Trigonal MoAgCl6 from first principles

The starting structure is a calculated one from the Alexandria database (agm003766497).

How was it computed?
We optimised the atoms and lattice with plane-wave r2SCAN in our DFT code, keeping the symmetry. For comparison we relaxed it with PBEsol (our DFT code) and the machine-learned potential PET-OMat-S.

Computing times, on virtual CPUs of a shared AMD EPYC server
Method | k-points | One run
r2SCAN (our DFT code) | 8×8×8 | 1.8 min on 2 CPUs
r2SCAN (VASP) | 8×8×8 | not given
PBEsol (our DFT code) | 8×8×8 | 1.8 min on 1 CPU
HSE06 (VASP) | 4×4×4 | not given
PET-OMat-S | n/a | under 1 s on 1 CPU
PBEsol+DMFT (w2dynamics) | 8×8×8 | not given
One run is the wall time to compute the 8-atom cell from scratch, at fixed geometry with those k-points, plus any analysis of its bands, orbitals and charges, which differs between methods. DMFT's k-points and times are for primitive cells, which can have fewer atoms, and one run covers its bands and all the iterations of its loop.

r2SCAN tends to overstate a metal's moments. Bulk MoAgCl6 was computed with parallel spins. At its relaxed geometry under PBEsol, the lower of two antiparallel starts ends about 30 meV per magnetic atom higher, and no other order was tried. A review of the runs doubts the band gap from HSE06 (VASP), as the run may have ended in a false, metastable or unconverged electronic or spin state.

Where are the atoms?
The crystal is trigonal (R-3). Its primitive cell in fractional coordinates:
a, b, c = 6.741, 6.741, 6.741 Å; α, β, γ = 54.8°, 54.8°, 54.8°
Cl 0.8962 0.2788 0.5604
Cl 0.1038 0.7212 0.4396
Cl 0.2788 0.5604 0.8962
Cl 0.7212 0.4396 0.1038
Cl 0.5604 0.8962 0.2788
Cl 0.4396 0.1038 0.7212
Mo 0.5 0.5 0.5
Ag 0 0 0

What does the calculation predict?
Property | r2SCAN | PBEsol | PET-OMat-S
Formation energy (eV/atom) | −0.936 | −0.784 | −0.930
Spin moment per atom (μB) | 0.12 | 0.12 | n/a
Volume per atom (Å³) | 23.79 | 22.63 | 25.35
Bulk modulus (GPa) | n/a | 24 | 14

It has no band gap in r2SCAN, and the states at the Fermi level are mainly Mo d and Cl p. The hybrid HISS in our DFT code has no result, as its electronic state failed the program's own checks. The hybrid HSE06 in our DFT code has no result, as its electronic state failed the program's own checks. Dynamical mean-field theory (PBEsol+DMFT in w2dynamics; U = 3.7 eV and J = 0.53 eV on Mo d; a static U of 4 eV on Cl p) describes the paramagnet at 600 K. Such results depend on U and J, and some true Mott insulators stay metals. The paramagnet is a metal whose quasiparticles are damped, so its mass enhancement is rough. It has a mass enhancement of 1.6 and unscreened d moments of up to 0.9 μB.

What is known of its stability?
At 0 K, PBEsol finds no imaginary vibration at the zone centre.